Relaxed structures: BaCuSi

Films of BaCuSi with (100) faces were cut to different thicknesses. Each has the bulk's composition, and bare surfaces. Indices refer to the conventional cell of the ordered crystal (P4/nmm). The in-plane lattice was held at the bulk's, and all atoms relaxed.

The (100) surface of BaCuSi (P4/nmm), 4.2 Å film, relaxed in r2SCAN:
6
Lattice="4.1865 0 0 0 9.8166 0 0 0 15.0752" pbc="T T F"
Si 0 0.799 6.348
Cu 2.093 9.707 6.457
Ba 0 7.198 6.944
Ba 2.093 2.619 8.131
Cu 0 0.11 8.618
Si 2.093 9.018 8.727

The (100) surface of BaCuSi (P4/nmm), 4.2 Å film, relaxed in PBEsol:
6
Lattice="4.1502 0 0 0 9.3771 0 0 0 15.0752" pbc="T T F"
Cu 2.075 0.029 6.371
Si 0 0.967 6.54
Ba 0 6.928 6.559
Ba 2.075 2.449 8.516
Si 2.075 8.41 8.535
Cu 0 9.348 8.704

The (100) surface of BaCuSi (P4/nmm), 6.2 Å film, relaxed in r2SCAN:
9
Lattice="4.1865 0 0 0 9.8166 0 0 0 17.1503" pbc="T T F"
Ba 0 7.588 5.992
Si 0 1.219 7.29
Cu 2.093 0.044 7.369
Ba 2.093 3.428 8.575
Si 2.093 7.579 8.575
Cu 0 8.987 8.575
Cu 2.093 0.044 9.781
Si 0 1.219 9.861
Ba 0 7.588 11.158

The (100) surface of BaCuSi (P4/nmm), 6.2 Å film, relaxed in PBEsol:
9
Lattice="4.1502 0 0 0 9.3771 0 0 0 17.1503" pbc="T T F"
Ba 0 7.192 6.007
Si 0 1.224 7.297
Cu 2.075 0.036 7.364
Ba 2.075 3.399 8.575
Si 2.075 7.156 8.575
Cu 0 8.548 8.575
Cu 2.075 0.036 9.786
Si 0 1.224 9.853
Ba 0 7.192 11.144

The (100) surface of BaCuSi (P4/nmm), 8.3 Å film, relaxed in r2SCAN:
12
Lattice="4.1865 0 0 0 9.8166 0 0 0 19.2255" pbc="T T F"
Ba 0 7.349 6.332
Cu 2.093 0.007 6.395
Si 0 0.819 6.491
Ba 2.093 2.629 8.391
Si 2.093 8.63 8.427
Cu 0 9.763 8.797
Cu 2.093 0.054 10.428
Si 0 1.187 10.799
Ba 0 7.187 10.834
Si 2.093 8.998 12.735
Cu 0 9.809 12.83
Ba 2.093 2.468 12.894

The (100) surface of BaCuSi (P4/nmm), 8.3 Å film, relaxed in PBEsol:
12
Lattice="4.1502 0 0 0 9.3771 0 0 0 19.2255" pbc="T T F"
Ba 0 6.953 6.347
Cu 2.075 0.005 6.357
Si 0 0.841 6.533
Ba 2.075 2.575 8.416
Si 2.075 8.212 8.412
Cu 0 9.331 8.803
Cu 2.075 0.046 10.422
Si 0 1.165 10.813
Ba 0 6.802 10.81
Si 2.075 8.536 12.692
Ba 2.075 2.424 12.878
Cu 0 9.372 12.868

The (100) surface of BaCuSi (P4/nmm), 10.4 Å film, relaxed in r2SCAN:
15
Lattice="4.1865 0 0 0 9.8166 0 0 0 21.3006" pbc="T T F"
Ba 0 7.394 6.341
Si 0 0.878 6.502
Cu 2.093 0.025 6.552
Ba 2.093 2.688 8.406
Si 2.093 8.617 8.553
Cu 0 9.792 8.781
Cu 2.093 0.006 10.65
Si 0 1.349 10.65
Ba 0 7.003 10.65
Cu 0 9.792 12.52
Si 2.093 8.617 12.747
Ba 2.093 2.688 12.895
Cu 2.093 0.025 14.748
Si 0 0.878 14.799
Ba 0 7.394 14.959

The (100) surface of BaCuSi (P4/nmm), 10.4 Å film, relaxed in PBEsol:
15
Lattice="4.1502 0 0 0 9.3771 0 0 0 21.3006" pbc="T T F"
Ba 0 6.987 6.397
Si 0 0.884 6.547
Cu 2.075 0.008 6.551
Ba 2.075 2.632 8.416
Si 2.075 8.187 8.572
Cu 0 9.359 8.812
Cu 2.075 0.025 10.65
Si 0 1.384 10.65
Ba 0 6.619 10.65
Cu 0 9.359 12.489
Si 2.075 8.187 12.728
Ba 2.075 2.632 12.885
Cu 2.075 0.008 14.749
Si 0 0.884 14.754
Ba 0 6.987 14.904
